Relaxed structures: AuInPCl

In AuInPCl, every P atom was replaced by As or Sb. Each began in the structure of AuInPCl, and the atoms and the lattice relaxed within its symmetry.

AuInAsCl (Pmn21), held on the lattice of AuInPCl, relaxed in PBE+D3(BJ) (VASP):
{"group": "Pmn2_1", "cell": {"a": 4.081, "b": 8.923, "c": 4.882}, "sites": [["As", "2a", 0, 0.3886, 0.9891], ["Au", "2a", 0, 0.1916, 0.3334], ["Cl", "2a", 0, 0.9413, 0.5223], ["In", "2a", 0, 0.6747, 0.1553]]}
